Relaxed structures: Li2Al2SSe3

In Li2Al2SSe3, every Li atom was replaced by Ag or Au. Each began in the structure of Li2Al2SSe3, and the atoms and the lattice relaxed within its symmetry.

Li2Al2SSe3 (C2), relaxed in r2SCAN+rVV10+SOC (our DFT code):
{"group": "C2", "cell": {"a": 11.977, "b": 5.798, "c": 5.738, "beta": 117.92}, "sites": [["Al", "4c", 0.1229, 0.4804, 0.3789], ["Li", "4c", 0.1185, 0.9971, 0.8576], ["S", "2b", 0, 0.2666, 0.5], ["Se", "2a", 0, 0.7124, 0], ["Se", "4c", 0.2498, 0.2333, 0.2672]]}

Li2Al2SSe3 (C2), relaxed in LDA (SIESTA):
{"group": "C2", "cell": {"a": 11.92, "b": 5.736, "c": 5.67, "beta": 117.72}, "sites": [["Al", "4c", 0.1231, 0.4805, 0.3792], ["Li", "4c", 0.1185, 0.9968, 0.8581], ["S", "2b", 0, 0.2612, 0.5], ["Se", "2a", 0, 0.7179, 0], ["Se", "4c", 0.2499, 0.2335, 0.2612]]}

Ag2Al2SSe3 (C2), relaxed in SOGGA11 (VASP):
{"group": "C2", "cell": {"a": 12.172, "b": 6.101, "c": 6.012, "beta": 119.02}, "sites": [["Ag", "4c", 0.1001, 0.9784, 0.7925], ["Al", "4c", 0.1254, 0.4922, 0.3771], ["S", "2b", 0, 0.3093, 0.5], ["Se", "2a", 0, 0.7069, 0], ["Se", "4c", 0.2368, 0.2216, 0.2728]]}

Ag2Al2SSe3 (C2), relaxed in r2SCAN+rVV10+SOC (our DFT code):
{"group": "C2", "cell": {"a": 12.128, "b": 5.984, "c": 5.825, "beta": 118.49}, "sites": [["Ag", "4c", 0.1116, 0.0145, 0.4087], ["Al", "4c", 0.1247, 0.5131, 0.8733], ["S", "2b", 0, 0.7004, 0.5], ["Se", "2a", 0, 0.2889, 0], ["Se", "4c", 0.2394, 0.7775, 0.2102]]}

Ag2Al2SSe3 (C2), relaxed in LDA (SIESTA):
{"group": "C2", "cell": {"a": 12.035, "b": 5.923, "c": 5.701, "beta": 117.64}, "sites": [["Ag", "4c", 0.1065, 0.0203, 0.4247], ["Al", "4c", 0.1268, 0.5099, 0.879], ["S", "2b", 0, 0.696, 0.5], ["Se", "2a", 0, 0.2751, 0], ["Se", "4c", 0.2346, 0.7839, 0.2165]]}

Au2Al2SSe3 (C2), relaxed in SOGGA11 (VASP) (doubtful: it relaxed to a cell whose proportions differ from the given one's by over 8%):
{"group": "C2", "cell": {"a": 12.784, "b": 6.371, "c": 6.939, "beta": 122.52}, "sites": [["Al", "4c", 0.1179, 0.5261, 0.8833], ["Au", "4c", 0.1319, 0.9749, 0.6369], ["S", "2b", 0, 0.672, 0.5], ["Se", "2a", 0, 0.3447, 0], ["Se", "4c", 0.2448, 0.7903, 0.1717]]}
